Relaxed structures from a DFT study of interstitial W in CdSe (P63mc)

They can include metastable forms and reference structures, such as a clean host or a free molecule. Learned potentials proposed many of the starting structures, and made any amorphous part.

A periodic cell (Cd24Se24W, charge +4, atomic moments summing to 1.8 μB), relaxed in r2SCAN+rVV10:
49
Lattice="8.6326 0 -7.0431 -4.3163 7.476 -7.0431 4.3163 7.476 7.0431" pbc="T T T"
W 4.314 7.455 -13.149
Se 4.443 4.884 -7.853
Se 2.013 8.656 -7.911
Se 6.523 8.907 -7.87
Cd 8.535 2.984 -7.182
Cd -1.667 6.022 -7.1
Cd 2.337 6.205 -7.047
Cd 6.417 6.417 -7.045
Cd 4.203 9.809 -7.047
Cd 4.374 2.394 -6.917
Cd -0.1 9.95 -6.926
Cd 8.702 10.085 -6.912
Se 8.654 2.193 -4.609
Se -2.387 6.412 -4.562
Se 6.789 13.838 -4.634
Se 6.391 6.201 -4.435
Se 2.136 6.323 -4.441
Se 4.413 9.913 -4.437
Se 4.209 2.498 -4.301
Se 8.694 9.889 -4.301
Se 0.102 10.067 -4.309
Cd 0.099 4.972 -3.623
Cd 8.56 5.061 -3.632
Cd 4.141 12.318 -3.586
Cd 6.35 1.333 -3.453
Cd 4.233 5.015 -3.499
Cd 6.52 8.657 -3.468
Cd 2.241 8.766 -3.463
Cd 2.066 1.267 -3.387
Cd 10.832 8.623 -3.419
Cd -1.989 8.835 -3.413
Cd 8.69 12.306 -3.389
Cd 0.053 12.545 -3.439
Se 8.323 4.763 -1.029
Se -0.027 5.335 -1.021
Se 4.634 12.299 -1.019
Se 4.174 4.91 -0.866
Se 6.588 8.637 -0.843
Se 2.172 8.848 -0.837
Se 1.905 1.132 -0.651
Se 10.98 8.573 -0.681
Se 0.045 12.758 -0.664
Cd 10.354 5.955 -0.155
Cd 6.3 6.173 0
Cd 2.199 6.373 0.035
Cd 4.432 9.842 0.039
Se 2.163 6.157 2.683
Se 6.495 6.305 2.664
Se 4.26 9.97 2.687

A periodic cell (Cd24Se24W, charge +2, atomic moments summing to 1.8 μB), relaxed in r2SCAN+rVV10:
49
Lattice="8.6326 0 -7.0431 -4.3163 7.476 -7.0431 4.3163 7.476 7.0431" pbc="T T T"
W 4.537 7.367 -13.331
Cd 2.135 8.714 -10.507
Cd 4.337 4.895 -10.376
Se 2.012 8.629 -7.89
Se 4.38 4.857 -7.78
Se 6.504 8.923 -7.74
Cd 2.261 6.18 -6.962
Cd 6.36 6.404 -7.001
Cd 4.161 9.841 -6.98
Cd 4.482 2.33 -6.93
Cd -0.098 9.944 -6.924
Cd 8.709 10.146 -6.87
Se 8.703 2.179 -4.6
Se 6.766 13.786 -4.646
Se 6.45 6.174 -4.389
Se 2.139 6.307 -4.353
Se -2.382 6.44 -4.412
Se 4.422 9.968 -4.366
Se 4.307 2.477 -4.304
Se 8.746 9.926 -4.251
Se 0.079 10.044 -4.298
Cd 8.607 4.836 -3.698
Cd -0.093 5.079 -3.725
Cd 4.458 12.495 -3.682
Cd 2.108 1.298 -3.454
Cd 4.269 4.991 -3.485
Cd 6.561 8.66 -3.496
Cd 2.241 8.795 -3.444
Cd -2.012 8.847 -3.287
Se 8.2 4.744 -1.063
Se -0.124 5.343 -1.066
Se 4.547 12.353 -1.019
Se 4.147 4.93 -0.846
Se 6.608 8.663 -0.846
Se 2.161 8.85 -0.811
Se -0.171 12.669 -0.775
Se 1.921 1.306 -0.75
Se 11.048 8.489 -0.735
Cd 10.281 5.893 -0.192
Cd -0.089 2.983 -0.145
Cd 2.505 13.527 -0.125
Cd 6.262 6.214 0.038
Cd 2.098 6.343 -0.001
Cd 4.437 9.878 0.009
Se 2.15 6.139 2.648
Se 6.563 6.288 2.683
Se 4.287 10.009 2.655
Cd 4.393 5.071 3.572
Cd 2.251 8.605 3.616

A periodic cell (Cd24Se24W, charge +6), relaxed in r2SCAN+rVV10:
49
Lattice="8.6326 0 -7.0431 -4.3163 7.476 -7.0431 4.3163 7.476 7.0431" pbc="T T T"
W 4.993 7.202 -12.876
Se 4.313 5.14 -7.855
Se 1.992 8.712 -7.92
Se 6.499 8.799 -7.935
Cd 8.357 2.645 -7.203
Cd 4.231 9.767 -7.114
Cd 4.212 2.659 -7.031
Cd 6.474 6.333 -7.038
Cd 2.139 6.301 -6.943
Cd 8.578 10.014 -6.925
Cd 0.051 10.088 -6.9
Se 6.851 13.871 -4.713
Se 8.659 1.766 -4.593
Se -2.076 6.147 -4.528
Se 4.407 9.854 -4.514
Se 4.326 2.648 -4.386
Se 6.423 6.261 -4.425
Se 2.177 6.377 -4.353
Se 0.172 10.013 -4.302
Se 8.574 9.977 -4.348
Cd 4.724 12.277 -3.793
Cd 6.167 1.14 -3.429
Cd 4.298 5.112 -3.43
Cd 8.556 5.399 -3.358
Cd 6.471 8.684 -3.388
Cd -1.916 8.835 -3.424
Cd 2.326 8.795 -3.36
Cd 0.486 4.824 -3.262
Cd 8.553 12.328 -3.335
Cd 2.413 13.531 -1.474
Se 4.643 12.366 -1.152
Se 10.605 8.826 -0.945
Se 8.433 4.818 -0.844
Se 4.164 5.005 -0.801
Se 6.456 8.702 -0.752
Se 2.082 8.845 -0.78
Se 0.03 5.091 -0.741
Se 1.984 1.013 -0.395
Se 0.029 12.847 -0.38
Cd 10.38 6.35 -0.268
Cd 6.343 6.205 -0.03
Cd 4.284 10.009 -0.042
Cd 2.156 6.391 0.135
Se 4.257 10.068 2.621
Se 6.681 6.195 2.812
Se 2.178 6.265 2.772
Cd 6.463 8.798 2.92
Cd 4.352 5.039 3.302
Cd 2.145 8.806 3.48

A periodic cell (Cd24Se24W, charge +3, atomic moments summing to 2.7 μB), relaxed in r2SCAN+rVV10:
49
Lattice="8.6326 0 -7.0431 -4.3163 7.476 -7.0431 4.3163 7.476 7.0431" pbc="T T T"
W 4.319 7.476 -13.193
Se 4.413 4.88 -7.856
Se 2.014 8.671 -7.871
Se 6.507 8.874 -7.854
Cd 2.311 6.208 -7.017
Cd 6.403 6.381 -7.027
Cd 4.209 9.838 -7.028
Cd 4.391 2.388 -6.919
Cd -0.107 9.96 -6.914
Cd 8.683 10.083 -6.911
Se 8.626 2.223 -4.562
Se -2.373 6.397 -4.551
Se 6.737 13.822 -4.582
Se 6.417 6.179 -4.413
Se 2.127 6.314 -4.407
Se 4.418 9.94 -4.413
Se 4.23 2.498 -4.299
Se 8.71 9.886 -4.293
Se 0.077 10.063 -4.295
Cd 8.589 4.949 -3.67
Cd -0.013 5.032 -3.668
Cd 4.295 12.408 -3.634
Cd 4.237 5.01 -3.493
Cd 6.531 8.649 -3.483
Cd 2.236 8.781 -3.473
Cd 2.074 1.278 -3.411
Cd 6.351 1.285 -3.424
Cd -2.025 8.827 -3.407
Cd 8.656 12.325 -3.407
Cd 0.077 12.552 -3.432
Se 8.346 4.784 -1.036
Se -0.045 5.312 -1.032
Se 4.609 12.318 -1.018
Se 4.188 4.926 -0.856
Se 6.582 8.653 -0.848
Se 2.164 8.845 -0.84
Se 1.944 1.159 -0.69
Se 10.983 8.566 -0.697
Se 0.025 12.699 -0.701
Cd -0.055 2.962 -0.122
Cd 10.393 5.932 -0.117
Cd 2.589 13.521 -0.11
Cd 6.322 6.186 0.005
Cd 2.176 6.363 0.021
Cd 4.42 9.857 0.03
Se 2.171 6.145 2.671
Se 6.53 6.297 2.662
Se 4.262 9.991 2.68
Cd 2.218 8.608 3.614

A periodic cell (Cd24Se24W, charge +5, atomic moments summing to 0.9 μB), relaxed in r2SCAN+rVV10:
49
Lattice="8.6326 0 -7.0431 -4.3163 7.476 -7.0431 4.3163 7.476 7.0431" pbc="T T T"
W 4.893 7.149 -12.74
Se 1.909 8.773 -7.889
Se 6.471 8.84 -7.871
Se 4.313 5.106 -7.816
Cd 8.407 2.732 -7.224
Cd 4.169 9.776 -7.081
Cd 4.215 2.598 -7.029
Cd 2.149 6.345 -6.98
Cd 6.463 6.361 -7.025
Cd 8.557 10.15 -6.944
Se 6.893 13.899 -4.672
Se 8.666 1.977 -4.616
Se 4.414 9.833 -4.474
Se 4.322 2.596 -4.378
Se -2.112 6.18 -4.419
Se 6.466 6.164 -4.407
Se 2.218 6.394 -4.377
Se 8.558 9.926 -4.35
Se 0.126 10.033 -4.266
Cd 4.744 12.273 -3.787
Cd 8.635 5.208 -3.454
Cd 10.767 8.783 -3.539
Cd 6.332 1.278 -3.416
Cd 4.295 5.061 -3.439
Cd 6.479 8.601 -3.39
Cd 2.285 8.81 -3.352
Cd -2.006 8.919 -3.374
Cd 0.49 4.833 -3.347
Cd 8.552 12.255 -3.294
Cd 2.464 13.657 -1.546
Se 4.636 12.384 -1.144
Se 8.501 4.814 -0.884
Se 10.654 8.825 -0.912
Se 4.154 4.951 -0.808
Se 0.015 5.176 -0.83
Se 6.435 8.663 -0.751
Se 2.044 8.874 -0.764
Se 0.104 12.838 -0.498
Se 1.886 1.001 -0.376
Cd 10.49 6.311 -0.31
Cd 6.359 6.137 -0.084
Cd 4.271 10.008 -0.064
Cd 2.174 6.402 0.093
Cd 4.144 2.532 0.172
Se 4.262 10.036 2.616
Se 6.716 6.149 2.714
Se 2.215 6.252 2.741
Cd 6.462 8.744 2.925
Cd 4.385 5.057 3.417

A periodic cell (Cd24Se24W, charge +2, atomic moments summing to 1.8 μB), relaxed in r2SCAN+rVV10:
49
Lattice="8.6326 0 -7.0431 -4.3163 7.476 -7.0431 4.3163 7.476 7.0431" pbc="T T T"
Se 4.205 4.881 -8.137
Se 2.103 8.675 -7.978
Se 6.491 8.696 -7.897
Cd 6.418 6.013 -7.402
Cd 4.211 10.062 -7.39
Cd 2.171 6.202 -7.107
Cd 4.431 2.596 -6.872
W 6.443 8.755 -5.044
Se 6.413 6.303 -4.723
Se 8.599 9.931 -4.688
Se 4.355 10.013 -4.695
Se -2.164 6.229 -4.464
Se 2.174 6.237 -4.481
Se -0.016 9.997 -4.461
Se 6.414 13.722 -4.486
Se 8.614 2.512 -4.446
Se 4.365 2.624 -4.262
Cd 8.619 5.026 -3.708
Cd 2.128 8.717 -3.695
Cd 8.583 12.496 -3.729
Cd 6.476 1.243 -3.563
Cd 0.012 5.038 -3.553
Cd -2.17 8.725 -3.614
Cd 4.295 5.105 -3.46
Cd 10.727 8.693 -3.459
Cd 4.363 12.472 -3.459
Cd 6.456 8.738 -2.422
Se 8.564 5.084 -1.073
Se 2.278 8.708 -1.068
Se 2.154 1.251 -0.972
Se 0.076 4.955 -0.927
Se 4.325 5.02 -0.86
Se 10.739 8.75 -0.858
Se 4.312 12.425 -0.86
Se -0.047 12.543 -0.915
Cd 0.171 10.033 -0.328
Cd 0.021 2.452 -0.059
Cd 4.278 2.491 -0.081
Cd 10.703 6.239 -0.072
Cd 2.16 13.745 -0.082
Cd 2.164 6.281 -0.046
Se 6.477 8.709 0.056
Cd 6.478 6.056 0.175
Cd 4.178 10.03 0.16
Se 2.139 6.284 2.578
Se 6.487 6.157 2.786
Se 4.193 10.002 2.772
Cd 6.463 8.751 3.408
Cd 4.252 4.994 3.503

A periodic cell (Cd48Se48W, charge +2, atomic moments summing to 1.8 μB), relaxed in r2SCAN+rVV10:
97
Lattice="0 0 14.0861 12.9489 7.476 0 0 14.9521 0" pbc="T T T"
Cd 0.013 10.083 0.011
W 0.225 14.833 0.748
Se 0.073 2.208 2.428
Se 11.085 21.265 2.415
Se 2.188 6.173 2.609
Se 6.554 6.283 2.612
Se 0.038 9.942 2.636
Se 4.294 9.992 2.618
Se 8.662 9.967 2.613
Se 10.8 13.637 2.612
Se 6.455 13.739 2.626
Se 1.909 13.881 2.649
Se 4.375 17.461 2.621
Se 8.718 17.458 2.611
Cd 0.028 4.878 3.404
Cd 4.225 12.528 3.378
Cd 8.745 19.976 3.402
Cd 4.405 5.003 3.493
Cd 2.177 8.665 3.52
Cd 10.771 8.731 3.544
Cd 6.476 8.782 3.515
Cd 8.598 12.456 3.514
Cd 10.848 16.134 3.501
Cd 6.543 16.243 3.518
Cd 2.297 1.36 3.706
Cd 0.002 12.327 3.705
Se 8.673 5.009 6.049
Se 4.267 12.498 6.044
Se 4.332 4.975 6.126
Se 6.492 8.761 6.144
Se 8.624 12.43 6.145
Se 12.941 12.418 6.051
Se 6.468 16.213 6.149
Se 10.822 16.209 6.133
Se 2.155 8.72 6.151
Se 10.808 8.698 6.159
Se 2.166 1.287 6.296
Se 0.004 12.454 6.296
Cd 6.491 6.248 6.937
Cd 10.788 13.704 6.947
Cd 2.151 6.206 6.955
Cd 4.312 10.007 6.965
Cd 6.456 13.698 6.955
Cd 8.648 17.457 6.954
Cd 4.356 2.526 7.11
Cd 10.77 6.224 7.086
Cd 0.015 9.937 7.101
Cd 8.661 9.953 7.068
Cd 12.912 9.99 7.079
Cd 2.18 13.725 7.09
Se 6.441 6.24 9.585
Se 2.172 6.256 9.602
Se 4.346 9.958 9.615
Se 6.511 13.7 9.607
Se 10.765 13.744 9.594
Se 8.627 17.413 9.601
Se 10.763 6.213 9.727
Se 8.706 9.932 9.721
Se 0.011 10.002 9.749
Se 12.933 10.001 9.722
Se 4.3 2.482 9.756
Se 2.175 13.715 9.751
Cd 8.56 4.944 10.421
Cd 4.376 12.442 10.445
Cd 12.938 12.539 10.42
Cd 4.308 5.007 10.519
Cd 2.191 8.73 10.515
Cd 6.499 8.714 10.496
Cd 8.654 12.451 10.506
Cd 6.49 16.175 10.522
Cd 10.785 16.207 10.531
Cd 2.121 1.257 10.584
Cd 10.845 8.681 10.635
Cd 0.001 12.498 10.586
Se 8.239 4.836 13.061
Se 4.522 12.341 13.107
Se 12.872 12.855 13.062
Se 4.168 4.94 13.168
Se 6.598 8.695 13.155
Se 2.171 8.856 13.169
Se 8.719 12.368 13.162
Se 6.357 16.114 13.173
Se 10.768 16.363 13.178
Se 1.889 1.315 13.298
Se 11.078 8.535 13.331
Se 12.78 20.142 13.3
Cd 12.889 10.492 13.936
Cd 10.321 20.909 13.927
Cd 2.496 13.531 13.978
Cd 4.218 2.445 14.081
Cd 6.253 6.255 14.08
Cd 2.154 6.379 14.066
Cd 4.428 9.871 14.075
Cd 8.803 9.865 14.077
Cd 6.61 13.651 14.085
Cd 10.66 13.895 14.078
Cd 8.497 17.357 14.071

A periodic cell (Cd48Se48W, charge +3, atomic moments summing to 2.7 μB), relaxed in r2SCAN+rVV10:
97
Lattice="0 0 14.0861 12.9489 7.476 0 0 14.9521 0" pbc="T T T"
Cd 4.228 2.488 0.023
Cd 8.7 9.943 -0.001
Cd -0.001 10.092 0.024
W 12.936 7.5 0.882
Se 11.021 6.386 2.464
Se 12.926 9.722 2.475
Se 1.909 13.882 2.478
Se 4.351 2.553 2.64
Se 2.161 6.208 2.61
Se 6.497 6.309 2.609
Se 4.242 10.003 2.613
Se 8.58 10.02 2.62
Se 10.748 13.68 2.609
Se 6.429 13.779 2.608
Se 12.939 17.429 2.641
Se 8.681 17.465 2.608
Cd 4.355 5.043 3.536
Cd 8.586 4.983 3.476
Cd 2.131 8.692 3.539
Cd 6.422 8.798 3.529
Cd 4.309 12.487 3.46
Cd 8.558 12.499 3.537
Cd 12.928 12.494 3.463
Cd 10.799 16.162 3.538
Cd 6.506 16.263 3.538
Cd 2.264 1.361 3.626
Cd 10.648 8.802 3.62
Cd 12.942 19.829 3.637
Se 8.652 5.031 6.102
Se 12.92 12.434 6.092
Se 4.244 12.52 6.088
Se 2.131 1.298 6.219
Se 4.303 5.004 6.158
Se 10.759 8.735 6.215
Se 2.111 8.752 6.161
Se 6.465 8.777 6.153
Se 8.605 12.469 6.159
Se 6.433 16.244 6.16
Se 10.8 16.239 6.161
Se 12.943 19.982 6.23
Cd 2.124 6.245 6.976
Cd 6.465 6.273 6.975
Cd 4.282 10.01 6.968
Cd 6.441 13.735 6.971
Cd 10.771 13.734 6.972
Cd 8.617 17.467 6.98
Cd 4.301 2.539 7.096
Cd 10.77 6.246 7.09
Cd 8.604 9.999 7.095
Cd 12.905 9.992 7.088
Cd 2.149 13.767 7.093
Cd 12.935 17.483 7.096
Se 2.152 6.284 9.618
Se 6.427 6.26 9.617
Se 4.314 9.964 9.611
Se 6.488 13.729 9.615
Se 10.755 13.773 9.615
Se 8.598 17.429 9.622
Se 4.254 2.498 9.745
Se 10.76 6.237 9.743
Se 8.669 9.967 9.744
Se 12.925 10.009 9.742
Se 2.165 13.746 9.746
Se 12.936 17.54 9.747
Cd 8.55 4.963 10.416
Cd 4.356 12.449 10.418
Cd 12.92 12.555 10.415
Cd 4.285 5.022 10.511
Cd 6.462 8.738 10.507
Cd 2.149 8.758 10.509
Cd 8.632 12.492 10.507
Cd 6.446 16.204 10.518
Cd 10.773 16.245 10.521
Cd 2.102 1.269 10.623
Cd 10.812 8.713 10.605
Cd 12.947 20.024 10.607
Se 8.341 4.844 13.072
Se 4.577 12.327 13.075
Se 12.929 12.799 13.072
Se 4.192 4.956 13.167
Se 6.566 8.686 13.162
Se 2.145 8.874 13.164
Se 8.736 12.422 13.161
Se 6.342 16.155 13.17
Se 10.784 16.36 13.173
Se 1.933 1.164 13.374
Se 10.991 8.606 13.363
Se 0.003 12.74 13.367
Cd 12.905 10.455 13.964
Cd 2.568 13.531 13.97
Cd 10.388 20.941 13.959
Cd 6.31 6.227 14.065
Cd 2.186 6.406 14.066
Cd 4.405 9.875 14.07
Cd 6.621 13.693 14.064
Cd 10.728 13.887 14.065
Cd 8.51 17.343 14.063

A periodic cell (Cd48Se48W, charge +2, atomic moments summing to 1.8 μB), relaxed in r2SCAN+rVV10:
97
Lattice="0 0 14.0861 12.9489 7.476 0 0 14.9521 0" pbc="T T T"
Se 6.476 8.735 0.174
Cd 6.478 6.068 0.307
Cd 4.163 10.062 0.29
Cd 8.781 10.077 0.286
Se 0.036 2.517 2.586
Se 2.139 6.244 2.585
Se 10.796 6.235 2.58
Se 2.133 13.746 2.586
Se 6.476 13.736 2.59
Se 10.807 13.735 2.581
Se 4.313 17.427 2.581
Se 8.638 17.435 2.581
Se 12.93 17.471 2.582
Se 6.479 6.15 2.937
Se 4.238 10.025 2.922
Se 8.716 10.034 2.919
Cd 2.165 1.264 3.504
Cd 4.207 4.921 3.498
Cd 2.041 8.688 3.528
Cd 6.48 8.739 3.476
Cd 10.911 8.685 3.495
Cd 0.005 12.474 3.468
Cd 12.936 12.47 3.474
Cd 4.298 12.6 3.501
Cd 8.645 12.603 3.526
Cd 6.476 16.225 3.475
Cd 10.793 16.213 3.467
Cd 8.74 19.87 3.533
Se 2.173 1.255 6.147
Se 4.21 4.935 6.137
Se 10.907 8.671 6.133
Se 0.017 12.467 6.118
Se 12.938 12.464 6.123
Se 4.326 12.589 6.139
Se 6.484 16.231 6.125
Se 10.805 16.209 6.119
Se 2.073 8.669 6.161
Se 8.63 12.592 6.158
Se 8.746 19.891 6.164
Se 6.492 8.733 6.317
Cd 6.472 6.049 6.699
Cd 4.173 10.074 6.714
Cd 8.818 10.073 6.715
Cd 0.049 2.525 7.029
Cd 2.126 13.732 7.031
Cd 10.835 13.746 7.028
Cd 4.329 17.415 7.047
Cd 8.654 17.4 7.032
Cd 12.919 17.48 7.023
Cd 2.117 6.206 7.077
Cd 6.47 13.779 7.071
Cd 10.849 21.174 7.074
W 6.474 8.744 9.143
Se 6.459 6.292 9.416
Se 4.36 9.974 9.433
Se 8.596 9.966 9.427
Se 4.339 2.539 9.686
Se 2.168 6.25 9.71
Se 10.779 6.266 9.706
Se 0.026 9.999 9.667
Se 12.921 9.993 9.671
Se 2.169 13.698 9.673
Se 6.466 13.717 9.705
Se 10.78 13.707 9.67
Se 8.62 17.486 9.674
Cd 2.16 1.265 10.511
Cd 8.629 5.017 10.544
Cd 2.155 8.735 10.548
Cd 8.623 12.49 10.55
Cd 10.796 16.224 10.523
Cd 4.31 5.012 10.587
Cd 10.793 8.742 10.574
Cd 0 12.484 10.573
Cd 4.32 12.491 10.583
Cd 12.938 12.478 10.573
Cd 6.482 16.223 10.581
Cd 6.48 8.731 11.771
Se 2.155 1.259 13.146
Se 4.361 5.038 13.214
Se 8.575 5.04 13.179
Se 2.215 8.765 13.18
Se 10.737 8.767 13.201
Se 4.319 12.415 13.208
Se 8.62 12.413 13.18
Se 12.943 12.478 13.197
Se 6.478 16.21 13.203
Se 10.791 16.214 13.157
Se 12.941 19.953 13.196
Cd 0.008 2.497 14.032
Cd 4.3 2.506 14.025
Cd 10.775 6.247 14.029
Cd 2.152 6.257 14.035
Cd 0.004 9.969 14.026
Cd 2.161 13.731 14.032
Cd 6.476 13.713 14.041
Cd 10.768 13.727 14.026
Cd 8.647 17.475 14.026

A periodic cell (Cd24Se24W, charge +2, atomic moments summing to 1.7 μB), relaxed in r2SCAN+rVV10:
49
Lattice="8.6326 0 -7.0431 -4.3163 7.476 -7.0431 4.3163 7.476 7.0431" pbc="T T T"
Cd 4.341 4.954 -10.536
Cd 6.279 8.663 -10.546
Se 4.368 4.945 -7.897
Se 6.448 8.724 -7.946
Se 2.061 8.704 -7.593
Cd 2.084 5.909 -7.25
Cd 8.507 2.487 -7.009
Cd 6.477 6.277 -7.014
Cd 4.374 9.985 -6.961
Cd 8.573 9.969 -7.021
Cd 6.437 13.671 -7.011
W 1.119 8.193 -5.38
Se 2.019 6.094 -4.503
Se -0.26 10.029 -4.546
Se 8.552 2.561 -4.356
Se -2.177 6.228 -4.392
Se 6.514 6.322 -4.389
Se 8.745 9.985 -4.399
Se 4.684 10.118 -4.365
Se 4.195 2.599 -4.318
Se 6.542 13.758 -4.348
Cd 6.365 1.31 -3.811
Cd 4.348 12.573 -3.567
Cd 8.628 5.042 -3.478
Cd 4.396 5.114 -3.542
Cd 10.803 8.661 -3.466
Cd -0.154 4.89 -3.414
Cd 6.69 8.751 -3.387
Cd 2.603 9.034 -3.261
Se 4.161 12.37 -0.954
Se 1.937 1.161 -0.949
Se 8.607 4.952 -0.856
Se 4.266 5.074 -0.926
Se -0.031 4.974 -0.817
Se 2.135 8.733 -0.763
Se 6.442 8.706 -0.788
Se 10.706 8.683 -0.827
Se -0.037 12.441 -0.839
Cd 3.936 2.617 -0.267
Cd 2.105 6.235 0.042
Cd 6.475 6.199 -0.006
Cd 2.127 13.686 0.035
Cd 8.588 9.94 0.065
Cd 4.299 9.95 0.076
Se 6.469 6.202 2.614
Se 2.172 6.192 2.666
Se 4.271 9.953 2.683
Cd 6.397 8.675 3.468
Cd 4.344 5.068 3.607

A periodic cell (Cd24Se24W, charge +2, atomic moments summing to 1.7 μB), relaxed in r2SCAN+rVV10:
49
Lattice="8.6326 0 -7.0431 -4.3163 7.476 -7.0431 4.3163 7.476 7.0431" pbc="T T T"
Cd 4.406 4.989 -10.612
Cd 6.367 8.7 -10.625
Se 4.477 4.85 -7.988
Se 6.619 8.636 -8.013
Se 2.17 8.702 -7.638
Cd 2.226 5.872 -7.294
Cd 4.614 10.079 -7.313
Cd -2.158 6.251 -7.069
Cd 8.644 2.48 -7.014
Cd 6.499 6.214 -7.022
Cd 8.635 10.002 -6.999
Cd 6.504 13.715 -6.997
W 3.1 8.165 -5.42
Se 2.256 6.064 -4.535
Se 4.533 9.941 -4.546
Se 4.3 2.415 -4.369
Se 8.545 2.515 -4.354
Se 6.545 6.213 -4.407
Se -2.108 6.251 -4.449
Se 8.669 9.995 -4.392
Se -0.349 10.263 -4.391
Se 6.463 13.593 -4.343
Cd 6.456 1.146 -3.719
Cd 4.204 12.474 -3.563
Cd 4.492 4.878 -3.547
Cd 8.729 5.02 -3.54
Cd 6.663 8.64 -3.458
Cd -0.057 4.994 -3.45
Cd 1.659 9.038 -3.299
Se 2.161 1.248 -0.875
Se 0.03 4.966 -0.853
Se 4.308 4.998 -0.944
Se 8.642 5.068 -0.897
Se 6.481 8.715 -0.86
Se 10.839 8.694 -0.868
Se 4.256 12.408 -0.946
Se 2.148 8.749 -0.804
Se 0.004 12.473 -0.834
Cd 2.171 6.229 -0.034
Cd 6.428 6.22 -0.013
Cd 4.335 9.949 0.007
Cd 8.676 9.865 0.021
Cd 4.207 2.58 0.058
Se 6.419 6.238 2.615
Se 2.118 6.391 2.592
Se 4.37 10.038 2.632
Cd 6.434 8.703 3.546
Cd 2.212 8.833 3.539
Cd 4.205 5.218 3.605

A periodic cell (Cd24Se24W, charge +3, net moment 3 μB), relaxed in HSE06:
49
Lattice="8.6326 0 -7.0431 -4.3163 7.476 -7.0431 4.3163 7.476 7.0431" pbc="T T T"
W 4.319 7.477 -13.217
Se 4.415 4.888 -7.861
Se 2.019 8.666 -7.874
Se 6.498 8.867 -7.864
Cd 2.306 6.202 -7.021
Cd 6.41 6.379 -7.028
Cd 4.206 9.841 -7.03
Cd 4.379 2.395 -6.915
Cd -0.099 9.962 -6.911
Cd 8.678 10.069 -6.912
Se 8.621 2.2 -4.571
Se -2.395 6.409 -4.563
Se 6.759 13.835 -4.589
Se 6.421 6.186 -4.413
Se 2.134 6.309 -4.41
Se 4.408 9.943 -4.415
Se 4.229 2.497 -4.297
Se 8.708 9.888 -4.294
Se 0.075 10.064 -4.294
Cd 8.588 4.949 -3.666
Cd -0.01 5.036 -3.662
Cd 4.312 12.415 -3.636
Cd 4.243 5.008 -3.488
Cd 6.527 8.656 -3.48
Cd 2.232 8.779 -3.472
Cd 2.077 1.269 -3.417
Cd 6.35 1.288 -3.425
Cd -2.026 8.827 -3.414
Cd 8.658 12.325 -3.412
Cd 0.07 12.551 -3.431
Se 8.36 4.793 -1.028
Se -0.041 5.296 -1.024
Se 4.594 12.323 -1.014
Se 4.187 4.931 -0.849
Se 6.577 8.644 -0.843
Se 2.17 8.843 -0.836
Se 1.948 1.159 -0.686
Se 10.976 8.57 -0.685
Se 0.024 12.693 -0.689
Cd -0.056 2.953 -0.126
Cd 10.402 5.938 -0.122
Cd 2.582 13.522 -0.115
Cd 6.324 6.179 0.011
Cd 2.173 6.364 0.023
Cd 4.424 9.861 0.031
Se 2.165 6.157 2.676
Se 6.528 6.283 2.669
Se 4.271 9.994 2.683
Cd 2.219 8.618 3.615

A periodic cell (Cd24Se24W, charge +2, net moment 2 μB), relaxed in HSE06:
49
Lattice="8.6326 0 -7.0431 -4.3163 7.476 -7.0431 4.3163 7.476 7.0431" pbc="T T T"
W 4.528 7.365 -13.342
Cd 2.135 8.713 -10.512
Cd 4.341 4.887 -10.38
Se 2.025 8.635 -7.893
Se 4.375 4.866 -7.785
Se 6.488 8.907 -7.761
Cd 2.254 6.183 -6.967
Cd 6.366 6.396 -7.004
Cd 4.164 9.853 -6.982
Cd 4.474 2.334 -6.929
Cd -0.096 9.941 -6.929
Cd 8.697 10.127 -6.878
Se 8.698 2.167 -4.601
Se 6.784 13.789 -4.638
Se 6.454 6.179 -4.39
Se 2.143 6.3 -4.358
Se -2.405 6.45 -4.405
Se 4.414 9.967 -4.368
Se 4.308 2.476 -4.304
Se 8.741 9.923 -4.26
Se 0.078 10.042 -4.305
Cd 8.608 4.836 -3.694
Cd -0.098 5.085 -3.721
Cd 4.458 12.495 -3.677
Cd 2.114 1.29 -3.455
Cd 4.274 4.99 -3.482
Cd 6.558 8.662 -3.493
Cd 2.235 8.791 -3.446
Cd -2.014 8.847 -3.304
Se 8.238 4.765 -1.05
Se -0.116 5.325 -1.055
Se 4.526 12.365 -1.008
Se 1.918 1.314 -0.752
Se 4.153 4.933 -0.84
Se 6.598 8.661 -0.842
Se 2.165 8.846 -0.81
Se -0.173 12.656 -0.768
Se 11.049 8.498 -0.73
Cd 10.31 5.905 -0.181
Cd -0.079 2.973 -0.145
Cd 2.49 13.539 -0.121
Cd 6.271 6.208 0.034
Cd 2.101 6.343 0.002
Cd 4.435 9.887 0.011
Se 2.149 6.148 2.654
Se 6.556 6.276 2.682
Se 4.296 10.012 2.66
Cd 4.388 5.063 3.573
Cd 2.251 8.614 3.615

A periodic cell (Cd24Se24W, charge +4, net moment 2 μB), relaxed in HSE06:
49
Lattice="8.6326 0 -7.0431 -4.3163 7.476 -7.0431 4.3163 7.476 7.0431" pbc="T T T"
W 4.306 7.468 -13.179
Se 4.445 4.89 -7.858
Se 2.019 8.65 -7.916
Se 6.514 8.901 -7.875
Cd 8.531 2.979 -7.193
Cd -1.675 6.021 -7.1
Cd 2.333 6.198 -7.047
Cd 6.423 6.414 -7.044
Cd 4.2 9.814 -7.048
Cd 4.361 2.401 -6.913
Cd -0.087 9.955 -6.919
Cd 8.699 10.071 -6.908
Se 6.836 13.853 -4.656
Se 8.66 2.158 -4.626
Se -2.425 6.435 -4.576
Se 6.395 6.205 -4.434
Se 2.141 6.316 -4.44
Se 4.403 9.913 -4.438
Se 4.212 2.495 -4.297
Se 8.697 9.886 -4.297
Se 0.101 10.073 -4.305
Cd 0.088 4.983 -3.625
Cd 8.562 5.059 -3.631
Cd 4.146 12.318 -3.583
Cd 6.352 1.332 -3.455
Cd 4.237 5.014 -3.494
Cd 6.518 8.661 -3.467
Cd 2.235 8.762 -3.462
Cd 2.068 1.261 -3.392
Cd 10.839 8.629 -3.422
Cd -1.979 8.835 -3.413
Cd 8.696 12.299 -3.39
Se 8.333 4.773 -1.026
Se -0.025 5.319 -1.019
Se 4.617 12.303 -1.011
Se 4.169 4.916 -0.859
Se 6.584 8.628 -0.84
Se 2.18 8.849 -0.833
Se 10.974 8.573 -0.667
Se 1.906 1.127 -0.639
Se 0.042 12.758 -0.649
Cd 10.359 5.958 -0.165
Cd 6.299 6.167 0.004
Cd 2.191 6.376 0.037
Cd 4.437 9.842 0.041
Se 2.158 6.167 2.687
Se 6.495 6.293 2.668
Se 4.27 9.976 2.692
Cd 4.364 5.076 3.604
